Relaxed structures: Mn2Fe5Ni7

The amount of Ag in Mn2Fe5Ni7 was varied, by putting it in place of one Ni atom (site 2 of 4) in cells of 28 and 14 atoms. In each cell the atoms and the lattice relaxed.

Ag substituting for Ni (site 2 of 4) in Mn2Fe5Ni7 (P4/mmm), 7.14% Ag, spin-polarized, relaxed in PBEsol:
28
Lattice="-2.4664 2.4664 0 -2.4664 -2.4664 0 2.4664 0 25.1462" pbc="T T T"
Fe -2.466 0 0.182
Fe 0 0 0.182
Ni -1.233 -1.233 1.942
Ni -1.233 1.233 1.939
Fe -2.466 0 3.71
Fe 0 0 3.71
Ni -1.233 -1.233 5.498
Ni -1.233 1.233 5.496
Mn -2.466 0 7.244
Mn 0 0 7.244
Ni -1.233 -1.233 8.99
Ni -1.233 1.233 8.991
Fe -2.466 0 10.778
Fe 0 0 10.778
Ni -1.233 -1.233 12.542
Ni -1.233 1.233 12.543
Fe -2.466 0 14.308
Fe 0 0 14.308
Ni -1.233 -1.233 16.095
Ni -1.233 1.233 16.094
Mn -2.466 0 17.841
Mn 0 0 17.841
Ni -1.233 -1.233 19.599
Ni -1.233 1.233 19.598
Fe -2.466 0 21.374
Fe 0 0 21.374
Ni -1.233 1.233 23.346
Ag -1.233 -1.233 23.352

Ag substituting for Ni (site 2 of 4) in Mn2Fe5Ni7 (P4/mmm), 14.3% Ag, spin-polarized, relaxed in PBEsol:
14
Lattice="2.4899 0 0 0 2.4899 0 0 0 25.3033" pbc="T T T"
Fe 0 0 0.349
Ni 1.245 1.245 2.082
Fe 0 0 3.84
Ni 1.245 1.245 5.608
Mn 0 0 7.342
Ni 1.245 1.245 9.074
Fe 0 0 10.845
Ni 1.245 1.245 12.594
Fe 0 0 14.345
Ni 1.245 1.245 16.113
Mn 0 0 17.846
Ni 1.245 1.245 19.594
Fe 0 0 21.342
Ag 1.245 1.245 23.497
